Computed properties of AlNbF8 (Amm2)

This crystal was derived from InNbF8 (Amm2; itself made from GeF4 by substitution) by replacing In by Al.

Method
We optimised the atoms and lattice with plane-wave HSE06+D3 in VASP, keeping the symmetry. We then ran G0W0@PBEsol (VASP) on the result.

Computing times, on virtual CPUs of a shared AMD EPYC server
Method | k-points | One run
HSE06+D3 (VASP) | 2×3×3 | 5.2 min on 4 CPUs
r2SCAN+D3(BJ) (VASP) | 4×6×6 | 3.8 min on 1 CPU
r2SCAN+rVV10 (VASP) | 4×6×6 | 3.3 min on 4 CPUs
TASK (VASP) | 4×6×6 | 28 min on 1 CPU
DD-RSH-CAM (VASP) | 2×3×3 | 3.9 min on 4 CPUs
G0W0@PBEsol (VASP) | 3×4×4 | 5.8 min on 16 CPUs
evGW0@r2SCAN (VASP) | 2×2×2 | 5.8 min on 6 CPUs
G0W0+BSE (VASP) | 3×5×5 | 6 min on 16 CPUs
One run is the wall time to compute the 10-atom cell from scratch, at fixed geometry with those k-points, plus any analysis of its bands, orbitals and charges, which differs between methods. One run of DD-RSH-CAM (VASP) leaves out the run for its permittivity. Semilocal runs correct the energies, forces and stresses of HSE06+D3 (VASP) for a coarse k-mesh, and a single run's time leaves them out. The time of a method with +BSE in its name includes its semilocal bands and screening, but not the run whose gap it borrows.

The cell's proportions changed by 43% as it relaxed. The G0W0@PBEsol gap is rough, as its basis and k-mesh aren't fully converged. Optical values are for the mean permittivity over polarisations, from direct transitions, broadened by 0.1 eV or more, and lack excitons, local fields and phonons. They have a k-mesh of their own, which can leave them a few per cent off. For HSE06+D3 they come from its own bands, often on a coarser mesh. The onset of absorption is not the band gap. In tests on known crystals, it was typically 23% too low in PBEsol and 8% too low in r2SCAN, but 9% too high with the hybrid HSE06. HSE06+D3 (VASP): In tests on layered crystals, this functional mostly had a layer's own lattice within 1%, but put the layers 2 to 3% too far apart. The HSE06+D3 k-mesh is coarse, which can put its gap about 0.1 eV off.

Structure
The crystal is orthorhombic (Amm2). Its primitive cell in extended XYZ format, in Å:
10
Lattice="5.7155 0 0 0 3.6695 3.3472 0 -3.6695 3.3472" pbc="T T T"
F 0 -2.238 3.975
F 1.402 0 5.469
F 0 2.238 3.975
F 1.507 0 2.739
F 2.858 1.802 4.352
F 4.209 0 2.739
F 2.858 -1.802 4.352
F 4.314 0 5.469
Nb 2.858 0 3.941
Al 0 0 6.502

Stability
At 0 K, the machine-learned potential PET-MAD-S 1.6+D3(BJ) finds it unstable, with imaginary vibration at the zone centre (down to 34i cm⁻¹).

Properties
Property | Method and value
Band gap (eV) | HSE06+D3 gives 6.46, G0W0@PBEsol gives 9.66
Volume per atom (Å³) | HSE06+D3 gives 14.04
Onset of strong absorption (10 per μm), in eV | HSE06+D3 gives 7.98

In HSE06+D3 the gap is nearly direct; the conduction edge is mainly Nb d. In Quantum ESPRESSO, rev-vdW-DF2 gives a volume per atom of 13.92 Å³ (while in VASP it gives 13.56 Å³). The self-consistent evGW0@r2SCAN in the program VASP gives a band gap of 10.47 eV. The hybrid DD-RSH-CAM in the program VASP disagrees on the onset of strong absorption (10 per μm), giving 11.19 eV. r2SCAN+rVV10 in the program VASP disagrees on the volume per atom, giving 12.70 Å³. Excitons were added by the Bethe-Salpeter equation (G0W0+BSE, in VASP), on PBEsol bands moved rigidly to the gap of G0W0@PBEsol. In tests, such excitons' binding energies lay up to 35% above those of published calculations. The ions are held still. In a polar crystal their screening weakens the real binding, at times severalfold if it is well under 1 eV. The equation's k-mesh and limited bands can put its refractive index 5% off, or 10% near the absorption edge. Too narrow a borrowed gap puts the excitons too low by as much, and an index too high. In G0W0+BSE, the lowest direct exciton's binding energy is 2.82 eV and the mean refractive index at 589 nm is 1.43. The binding energy counts from the smallest direct gap, and that exciton is dark or weak.